Relaxed structures: Sr3CaSn4O12

One point defect at a time was put into Sr3CaSn4O12: O vacancy (site 2 of 8); O vacancy (site 3 of 8). The perfect cell has 40 atoms. Its lattice was held, and the atoms relaxed.

Sr3CaSn4O12 (Pm), relaxed in r2SCAN:
{"group": "Pm", "cell": {"a": 5.668, "b": 8.043, "c": 5.724, "beta": 90.07}, "sites": [["Ca", "1b", 0.0166, 0.5, 0.0759], ["O", "1a", 0.08, 0, 0.5525], ["O", "1a", 0.4378, 0, 0.0393], ["O", "1b", 0.6, 0.5, 0.0174], ["O", "1b", 0.9372, 0.5, 0.4936], ["O", "2c", 0.2135, 0.299, 0.8242], ["O", "2c", 0.2925, 0.2882, 0.3145], ["O", "2c", 0.7169, 0.215, 0.7411], ["O", "2c", 0.7937, 0.2113, 0.2458], ["Sn", "2c", 0.0076, 0.2517, 0.5325], ["Sn", "2c", 0.5083, 0.2523, 0.0298], ["Sr", "1a", 0.0004, 0, 0.0016], ["Sr", "1a", 0.5171, 0, 0.4949], ["Sr", "1b", 0.5029, 0.5, 0.5616]]}

Sr3CaSn4O12 (Pm), relaxed in PBEsol:
{"group": "Pm", "cell": {"a": 5.658, "b": 8.036, "c": 5.73, "beta": 90.09}, "sites": [["Ca", "1b", 0.0189, 0.5, 0.0796], ["O", "1a", 0.0865, 0, 0.5557], ["O", "1a", 0.4313, 0, 0.0444], ["O", "1b", 0.6068, 0.5, 0.0121], ["O", "1b", 0.9306, 0.5, 0.49], ["O", "2c", 0.2105, 0.3019, 0.827], ["O", "2c", 0.2952, 0.2926, 0.3168], ["O", "2c", 0.7139, 0.2111, 0.7387], ["O", "2c", 0.7965, 0.2078, 0.2436], ["Sn", "2c", 0.0076, 0.2517, 0.5326], ["Sn", "2c", 0.5084, 0.2524, 0.03], ["Sr", "1a", 0.5184, 0, 0.4898], ["Sr", "1a", 0.9986, 0, 0.9966], ["Sr", "1b", 0.5016, 0.5, 0.5669]]}

Sr3CaSn4O12 (Pm), relaxed in r2SCAN+D3(BJ):
{"group": "Pm", "cell": {"a": 5.657, "b": 8.023, "c": 5.706, "beta": 90.07}, "sites": [["Ca", "1b", 0.0165, 0.5, 0.0758], ["O", "1a", 0.0803, 0, 0.5524], ["O", "1a", 0.4375, 0, 0.0388], ["O", "1b", 0.6003, 0.5, 0.0176], ["O", "1b", 0.937, 0.5, 0.4936], ["O", "2c", 0.2132, 0.2992, 0.8246], ["O", "2c", 0.2927, 0.2882, 0.3148], ["O", "2c", 0.7167, 0.2149, 0.7409], ["O", "2c", 0.7939, 0.2112, 0.2456], ["Sn", "2c", 0.0076, 0.2517, 0.5326], ["Sn", "2c", 0.5083, 0.2524, 0.0298], ["Sr", "1a", 0.0005, 0, 0.0017], ["Sr", "1a", 0.517, 0, 0.4949], ["Sr", "1b", 0.5031, 0.5, 0.5614]]}

Sr3CaSn4O12 (Pm), relaxed in HSE06:
{"group": "Pm", "cell": {"a": 5.66, "b": 8.032, "c": 5.714, "beta": 90.06}, "sites": [["Ca", "1b", 0.0164, 0.5, 0.0754], ["O", "1a", 0.0803, 0, 0.5532], ["O", "1a", 0.4373, 0, 0.0404], ["O", "1b", 0.5993, 0.5, 0.0166], ["O", "1b", 0.9369, 0.5, 0.4937], ["O", "2c", 0.2137, 0.2986, 0.8239], ["O", "2c", 0.2928, 0.2883, 0.3147], ["O", "2c", 0.717, 0.2148, 0.7412], ["O", "2c", 0.7939, 0.211, 0.2457], ["Sn", "2c", 0.0076, 0.2517, 0.5324], ["Sn", "2c", 0.5083, 0.2523, 0.0299], ["Sr", "1a", 0.0003, 0, 0.0013], ["Sr", "1a", 0.5172, 0, 0.4948], ["Sr", "1b", 0.5028, 0.5, 0.5618]]}

A neutral O vacancy (site 2 of 8) in Sr3CaSn4O12 (Pm), 40-atom cell, relaxed in r2SCAN:
39
Lattice="-5.6676 0 5.7184 5.6692 0 5.7299 5.6684 8.0434 0.0057" pbc="T T T"
Sr -0.016 0 0.061
O 1.197 2.395 1.002
O 4.06 6.294 1.503
Sr 2.862 4.017 2.515
O 0.405 0 2.605
Sn 0.042 2.067 2.677
Sn 5.711 5.976 2.683
Sr -2.676 0 2.896
Sr 2.881 0 2.918
O 5.333 3.96 2.896
O 1.668 2.308 3.911
O 1.687 5.734 3.923
O 7.336 5.736 3.916
O -1.164 1.722 4.31
O 4.489 1.67 4.346
O 4.504 6.321 4.316
Ca 0.088 4.043 5.281
Ca 5.756 4 5.286
O -3.204 0 5.449
Sr -0.007 0 5.636
O 2.469 0 5.56
Sn -2.789 2.027 5.552
Sn 2.878 2.034 5.563
O -2.263 4.019 5.63
O 3.406 4.025 5.635
Sn 2.88 6.016 5.558
Sn 8.546 6.009 5.568
O 1.208 2.401 6.703
O 1.198 5.648 6.726
O 6.877 5.642 6.709
O -1.621 1.679 7.192
O 4.061 1.749 7.228
O 4.047 6.365 7.198
Sr 2.863 4.026 8.239
Sn 0.06 1.927 8.398
Sn 5.728 6.117 8.403
O 5.333 4.083 8.62
O 1.688 2.309 9.647
O 4.49 6.373 10.07

A neutral O vacancy (site 2 of 8) in Sr3CaSn4O12 (Pm), 40-atom cell, relaxed in PBEsol:
39
Lattice="-5.6562 0 5.7237 5.6599 0 5.7373 5.6581 8.0358 0.0068" pbc="T T T"
Sr -0.026 0 0.087
O 1.181 2.419 0.988
O 4.039 6.319 1.519
Sr 2.851 4.015 2.487
O 0.447 0 2.59
Sn 0.045 2.062 2.68
Sn 5.703 5.974 2.686
Sr -2.666 0 2.921
O 5.285 3.96 2.922
Sr 2.888 0 2.956
O 1.682 2.34 3.902
O 1.699 5.69 3.915
O 7.34 5.696 3.909
O -1.15 1.683 4.322
O 4.508 6.352 4.329
O 4.494 1.637 4.359
Ca 0.104 4.037 5.267
Ca 5.762 3.998 5.274
O -3.24 0 5.418
O 2.43 0 5.551
Sn -2.782 2.024 5.556
Sn 2.876 2.034 5.568
Sn 2.876 6.011 5.562
Sn 8.534 6.001 5.575
Sr -0.021 0 5.677
O -2.214 4.013 5.665
O 3.444 4.023 5.672
O 1.195 2.421 6.697
O 1.183 5.616 6.719
O 6.853 5.614 6.704
O -1.626 1.639 7.206
O 4.041 1.717 7.249
O 4.032 6.397 7.213
Sr 2.853 4.021 8.218
Sn 0.061 1.938 8.407
Sn 5.719 6.098 8.414
O 5.287 4.076 8.652
O 1.7 2.346 9.646
O 4.496 6.399 10.09

A neutral O vacancy (site 2 of 8) in Sr3CaSn4O12 (Pm), 40-atom cell, relaxed in r2SCAN+D3(BJ):
39
Lattice="-5.6555 0 5.6997 5.658 0 5.712 5.6568 8.0228 0.0061" pbc="T T T"
Sr -0.015 0 0.062
O 1.193 2.391 0.996
O 4.051 6.278 1.5
Sr 2.859 4.007 2.508
O 0.403 0 2.599
Sn 0.042 2.064 2.668
Sn 5.699 5.959 2.675
Sr -2.673 0 2.885
Sr 2.873 0 2.909
O 5.323 3.946 2.886
O 1.667 2.301 3.896
O 1.686 5.723 3.906
O 7.323 5.722 3.902
O -1.16 1.72 4.299
O 4.483 1.665 4.334
O 4.497 6.302 4.305
Ca 0.086 4.033 5.263
Ca 5.743 3.989 5.269
O -3.198 0 5.435
O 2.464 0 5.547
Sn -2.783 2.022 5.535
Sn 2.872 2.029 5.545
Sn 2.874 6.001 5.541
Sr -0.006 0 5.617
O -2.257 4.009 5.61
O 3.4 4.014 5.616
Sn 8.528 5.994 5.551
O 1.203 2.394 6.68
O 1.194 5.632 6.702
O 6.86 5.628 6.686
O -1.619 1.674 7.172
O 4.052 1.745 7.206
O 4.038 6.349 7.178
Sr 2.86 4.016 8.214
Sn 0.062 1.912 8.37
Sn 5.719 6.111 8.376
O 5.324 4.077 8.592
O 1.687 2.299 9.612
O 4.484 6.358 10.04

A neutral O vacancy (site 2 of 8) in Sr3CaSn4O12 (Pm), 40-atom cell, relaxed in HSE06:
39
Lattice="-5.659 0 5.7082 5.6605 0 5.7195 5.6598 8.0323 0.0057" pbc="T T T"
Sr -0.013 0 0.057
O 1.196 2.393 1.001
O 4.055 6.288 1.501
Sr 2.856 4.015 2.509
O 0.411 0 2.591
Sn 0.043 2.062 2.672
Sn 5.703 5.97 2.678
Sr -2.67 0 2.893
Sr 2.882 0 2.912
O 5.323 3.956 2.892
O 1.666 2.308 3.902
O 1.687 5.735 3.911
O 7.326 5.724 3.908
O -1.16 1.718 4.304
O 4.482 1.666 4.339
O 4.5 6.314 4.31
Ca 0.085 4.032 5.275
Ca 5.744 4 5.281
O -3.198 0 5.438
O 2.462 0 5.537
Sn -2.785 2.024 5.542
Sn 2.874 6.008 5.548
Sr -0.008 0 5.631
Sn 2.872 2.029 5.552
O -2.265 4.014 5.624
O 3.394 4.019 5.63
Sn 8.532 6.003 5.558
O 1.207 2.386 6.695
O 1.197 5.639 6.714
O 6.867 5.647 6.7
O -1.617 1.677 7.178
O 4.056 1.745 7.214
O 4.043 6.355 7.184
Sr 2.857 4.017 8.223
Sn 0.057 1.925 8.385
Sn 5.717 6.107 8.391
O 5.324 4.076 8.606
O 1.687 2.297 9.625
O 4.483 6.366 10.053

A neutral O vacancy (site 3 of 8) in Sr3CaSn4O12 (Pm), 40-atom cell, relaxed in r2SCAN:
39
Lattice="-5.6676 0 5.7184 5.6692 0 5.7299 5.6684 8.0434 0.0057" pbc="T T T"
O 1.21 2.385 1.016
O 4.031 6.303 1.492
Sr 2.784 4.022 2.496
O 6.098 7.974 2.578
Sn 0.046 1.979 2.677
Sn 5.693 5.887 2.677
Sr 2.919 8.042 2.888
O 1.667 2.296 3.904
O 1.667 5.748 3.904
O 7.334 5.656 3.949
O -1.157 1.715 4.318
O 4.511 1.755 4.347
O 4.511 6.289 4.347
Ca 0.106 4.022 5.235
Ca 5.775 4.022 5.418
O -3.18 0.004 5.477
Sn -2.783 2.035 5.546
O 8.156 8.039 5.488
Sn 2.884 2.029 5.551
O 3.408 4.022 5.604
Sn 2.884 6.014 5.551
Sn 8.554 6.008 5.558
Sr 0.005 0.009 5.721
O -2.248 4.022 5.66
Sr 0.005 8.034 5.721
O 1.219 2.422 6.696
O 1.219 5.622 6.696
O 6.879 5.658 6.746
O -1.636 1.74 7.21
O 4.063 1.729 7.217
O 4.063 6.315 7.217
Sr 2.91 4.022 8.224
O 0.431 0.07 8.297
Sn 0.026 2.157 8.395
Sn 5.716 6.064 8.407
Sr -2.748 0.001 8.606
O 5.367 4.022 8.579
O 1.667 2.387 9.667
O 4.512 6.329 10.048

A neutral O vacancy (site 3 of 8) in Sr3CaSn4O12 (Pm), 40-atom cell, relaxed in PBEsol:
39
Lattice="-5.6562 0 5.7237 5.6599 0 5.7373 5.6581 8.0358 0.0068" pbc="T T T"
Sr 5.651 8.029 0.031
O 1.193 2.415 1.008
O 4.008 6.328 1.507
Sr 2.778 4.018 2.475
O 6.125 7.969 2.562
Sn 0.044 1.982 2.681
Sn 5.685 5.898 2.679
Sr 2.921 8.031 2.921
O 1.678 2.327 3.895
O 1.678 5.708 3.895
O 7.326 5.607 3.952
O -1.143 1.676 4.334
O 4.516 1.723 4.363
O 4.516 6.313 4.363
Ca 0.118 4.018 5.227
Ca 5.791 4.018 5.389
O -3.215 0.005 5.456
O 8.101 8.03 5.469
Sn -2.777 2.034 5.552
Sn 2.88 2.027 5.557
O 3.447 4.018 5.623
Sn 2.88 6.008 5.557
Sn 8.54 6.002 5.565
O -2.201 4.018 5.7
Sr -0.005 0.007 5.754
O 1.206 2.447 6.691
O 1.206 5.588 6.691
O 6.853 5.621 6.746
O -1.648 1.707 7.23
O 4.037 1.697 7.241
O 4.037 6.338 7.241
Sr 2.892 4.018 8.199
O 0.469 0.067 8.285
Sn 0.029 2.137 8.402
Sn 5.704 6.054 8.419
Sr -2.735 0.004 8.644
O 5.313 4.018 8.62
O 1.67 2.429 9.675
O 4.517 6.36 10.071

A neutral O vacancy (site 3 of 8) in Sr3CaSn4O12 (Pm), 40-atom cell, relaxed in r2SCAN+D3(BJ):
39
Lattice="-5.6555 0 5.6997 5.658 0 5.712 5.6568 8.0228 0.0061" pbc="T T T"
O 1.206 2.379 1.01
O 4.021 6.285 1.491
Sr 2.781 4.011 2.49
O 6.085 7.95 2.572
Sn 0.047 1.971 2.668
Sn 5.68 5.861 2.668
Sr -2.745 0 2.872
O 1.666 2.288 3.89
O 7.322 5.642 3.933
O 1.666 5.735 3.89
O -1.153 1.711 4.306
O 4.506 1.752 4.336
O 4.506 6.271 4.336
Ca 0.105 4.011 5.217
Ca 5.761 4.011 5.401
O -3.173 0.004 5.462
Sn -2.777 2.03 5.529
Sn 2.878 2.024 5.534
Sn 2.878 5.999 5.534
Sn 8.536 5.993 5.541
O 8.14 8.018 5.475
O -2.241 4.011 5.639
O 3.401 4.011 5.585
Sr 0.006 0.01 5.702
Sr 0.006 8.013 5.702
O 1.213 2.418 6.672
O 1.213 5.605 6.672
O 6.864 5.644 6.722
O -1.634 1.737 7.191
O 4.053 1.725 7.196
O 4.053 6.298 7.196
Sr 2.909 4.011 8.2
O 0.429 0.073 8.272
Sn 0.025 2.162 8.368
Sn 5.705 6.052 8.38
O 5.36 4.011 8.549
Sr -2.744 0 8.578
O 1.666 2.38 9.633
O 4.505 6.311 10.018

A neutral O vacancy (site 3 of 8) in Sr3CaSn4O12 (Pm), 40-atom cell, relaxed in HSE06:
39
Lattice="-5.659 0 5.7082 5.6605 0 5.7195 5.6598 8.0323 0.0057" pbc="T T T"
O 1.208 2.38 1.016
O 4.026 6.289 1.49
Sr 2.778 4.016 2.488
O 6.091 7.964 2.568
Sn 0.045 1.977 2.674
Sn 5.687 5.88 2.671
Sr 2.916 8.028 2.882
O 1.667 2.293 3.895
O 1.667 5.739 3.895
O 7.324 5.65 3.94
O -1.154 1.706 4.312
O 4.506 1.757 4.339
O 4.506 6.276 4.339
Ca 0.102 4.016 5.234
Ca 5.765 4.016 5.408
O -3.177 0.004 5.461
Sn -2.779 2.031 5.536
Sn 2.88 2.027 5.541
Sn 2.88 6.006 5.541
Sn 8.541 6.001 5.547
O 8.142 8.029 5.472
O -2.252 4.016 5.649
O 3.399 4.016 5.603
Sr 0.005 0.006 5.711
Sr 0.005 8.026 5.711
O 1.219 2.416 6.686
O 1.219 5.616 6.686
O 6.869 5.653 6.735
O -1.633 1.743 7.198
O 4.057 1.724 7.205
O 4.057 6.309 7.205
Sr 2.901 4.016 8.209
O 0.432 0.068 8.277
Sn 0.028 2.152 8.38
Sn 5.706 6.055 8.394
Sr -2.743 0.004 8.59
O 5.353 4.016 8.568
O 1.665 2.382 9.649
O 4.507 6.326 10.032
